Relaxed structures: AsTaO4

In AsTaO4, a fraction x of the As atoms was replaced by Sb. Every composition used one cell of 12 atoms with 2 of these sites, and the atoms and the lattice relaxed.

AsTaO4 (Pc), relaxed in PBEsol (VASP):
{"group": "Pc", "cell": {"a": 5.063, "b": 5.494, "c": 5.571, "beta": 100.03}, "sites": [["As", "2a", 0.9522, 0.1867, 0.0682], ["O", "2a", 0.2078, 0.1316, 0.34], ["O", "2a", 0.3378, 0.3968, 0.7723], ["O", "2a", 0.735, 0.393, 0.2121], ["O", "2a", 0.7427, 0.0783, 0.6025], ["Ta", "2a", 0.4965, 0.3365, 0.49]]}
